Computed properties of GeBi2STe3 (Imm2)

GeBi2STe3 was modelled from GeSb2STe3 (Imm2; itself made from GeSb2Te4 by substitution) by replacing Sb by Bi.

VASP relaxed the cell in PBE, with PBE PAW potentials (S, Ge_d, Te, Bi_d), a 500 eV cutoff, Gaussian smearing of 0.02 eV. That geometry also served for mBJ (VASP). A copy was also relaxed with the machine-learned potential SevenNet-0.

Computing times, on virtual CPUs of a shared server
Method | k-points | Work | Runs | Total CPU time
PBE (VASP) | 6×6×6 | 5 cells of 7 atoms, relaxed | 32 | 75 min
mBJ (VASP) | 6×6×6 | 5 cells of 7 atoms, fixed geometry | 7 | 69 min
SevenNet-0 | n/a | 5 cells of 7 atoms, relaxed, some with phonons | 173 | 0.5 min
This crystal was computed as one of a series. A total includes any relaxation, mostly from another method's geometry, and further runs for band edges, spin states, other properties or references, whose cells and meshes can differ.

A machine-learned potential finds that this structure, once disturbed, distorts and gains at least 57 meV per atom. Spin-orbit coupling is left out of the properties listed below, though the crystal holds Bi and Te. The formation energy's elemental references include the S8 molecule.

The crystal is orthorhombic (Imm2). Its primitive cell in fractional coordinates:
a, b, c = 7.582, 7.582, 7.582 Å; α, β, γ = 131.83°, 133.07°, 69.53°
S 0.9821 0.4821 0.5
Ge 0.0162 0.0162 0
Bi 0.5172 0.5172 0
Bi 0.766 0.266 0.5
Te 0.2299 0.2299 0
Te 0.4908 0.9908 0.5
Te 0.7478 0.7478 0

Ge has 4 Te at 2.66 to 3.34 Å.

At 0 K, SevenNet-0 finds it unstable, with imaginary vibration at the zone centre (down to 143i cm⁻¹).

Property | PBE | mBJ | SevenNet-0
Band gap (eV) | 0.00 | 0.24 | n/a
Formation energy (eV/atom) | −0.062 | n/a | −0.101
Volume per atom (Å³) | 33.25 | n/a | 32.81

It has no band gap in PBE.